Relaxed structures: Sc2AlN3

Biaxial strain was applied to Sc2AlN3 in the (10-10) plane. Positive strain is tensile. Indices refer to the conventional cell of the ordered crystal (P-3m1). On the cubic axes of the simpler crystal in which Al and Sc aren't told apart, (10-10) is of the type {211}. The atoms and the rest of the lattice relaxed, so that the only stress is the imposed one.

Sc2AlN3 (P-3m1), +1% biaxial strain in the (10-10) plane, relaxed in PBEsol (VASP):
{"group": "C2/m", "cell": {"a": 5.304, "b": 3.109, "c": 7.56, "beta": 90.25}, "sites": [["Al", "2a", 0, 0, 0], ["N", "2c", 0, 0, 0.5], ["N", "4i", 0.169, 0.5, 0.8495], ["Sc", "4i", 0.1654, 0.5, 0.325]]}

Sc2AlN3 (P-3m1), +2% biaxial strain in the (10-10) plane, relaxed in PBEsol (VASP):
{"group": "C2/m", "cell": {"a": 5.278, "b": 3.14, "c": 7.635, "beta": 90.56}, "sites": [["Al", "2a", 0, 0, 0], ["N", "2c", 0, 0, 0.5], ["N", "4i", 0.1714, 0.5, 0.8493], ["Sc", "4i", 0.164, 0.5, 0.3252]]}

Sc2AlN3 (P-3m1), +3% biaxial strain in the (10-10) plane, relaxed in PBEsol (VASP):
{"group": "C2/m", "cell": {"a": 5.254, "b": 3.171, "c": 7.71, "beta": 90.91}, "sites": [["Al", "2a", 0, 0, 0], ["N", "2c", 0, 0, 0.5], ["N", "4i", 0.1739, 0.5, 0.849], ["Sc", "4i", 0.1625, 0.5, 0.3253]]}

Sc2AlN3 (P-3m1), +3% biaxial strain in the (10-10) plane, other dimensions held, relaxed in PBEsol (VASP):
{"group": "C2/m", "cell": {"a": 5.332, "b": 3.171, "c": 7.709, "beta": 90.0}, "sites": [["Al", "2a", 0, 0, 0], ["N", "2c", 0, 0, 0.5], ["N", "4i", 0.1707, 0.5, 0.8489], ["Sc", "4i", 0.1646, 0.5, 0.3254]]}
